Cubic RuCuZn2 from first principles

This crystal was modelled from RuCuZn2 (P4/mmm) by relaxing it anew from a structure of space group Fm-3m.

Method
r2SCAN: meta-GGA DFT (VASP), gave the structure
PBEsol+SOC: plane-wave DFT (GPAW), at the r2SCAN geometry
RPA@r2SCAN: random-phase approximation (VASP), at the r2SCAN geometry
PET-OMAD-S: machine-learned potential, relaxed for itself

Computing times, on virtual CPUs of a shared Intel Xeon server
Method | k-points | One run
r2SCAN (VASP) | 10×10×10 | not given
r2SCAN (GPAW) | 10×10×10 | 3.1 min on 2 CPUs
PBEsol+SOC (GPAW) | 10×10×10 | 50 s on 2 CPUs
RPA@r2SCAN (VASP) | n/a | not given
PET-OMAD-S | n/a | under 1 s on 1 CPU
One run is the wall time to compute the 4-atom cell from scratch, at fixed geometry with those k-points, plus any analysis of its bands, orbitals and charges, which differs between methods. The RPA's time for a cell covers about twenty starts of its program, on the primitive cell and several k-meshes, which count as one run.

The RPA's numerical error is about 5 meV per atom in a crystal with a clear gap and 15 in one without, or at times three times that, so it doesn't resolve smaller differences. The Fermi velocity is from interpolated bands, which at times puts it 10 to 20% too low. The density of states is a broadened average over interpolated bands, and can be 20% or more from the value at the Fermi level itself.

Properties
Formation energy (eV/atom): r2SCAN gives −0.044, RPA@r2SCAN gives −0.039, PET-OMAD-S gives −0.034
Volume per atom (Å³): r2SCAN gives 12.94, PET-OMAD-S gives 12.68
Bulk modulus (GPa): PET-OMAD-S gives 167
Density of states at E_F (states/eV per atom): r2SCAN gives 0.28, PBEsol+SOC gives 0.31
Mean Fermi velocity (10⁵ m/s): r2SCAN gives 6.5, PBEsol+SOC gives 5.9

It has no band gap in r2SCAN, and the states at the Fermi level are mainly Ru d.

Stability
At 0 K, PET-OMAD-S finds no imaginary vibration in a supercell of 32 atoms. In r2SCAN another structure, of space group P4/mmm, lies 87 meV/atom lower. In RPA@r2SCAN (VASP), at the r2SCAN geometry, another structure, of space group P4/mmm, lies 112 meV/atom lower.

Structure
Cubic, Fm-3m (No. 225), with a = 5.916 Å
Cu 4b (0, 0, 1/2)
Zn 8c (1/4, 1/4, 1/4)
Ru 4a (0, 0, 0)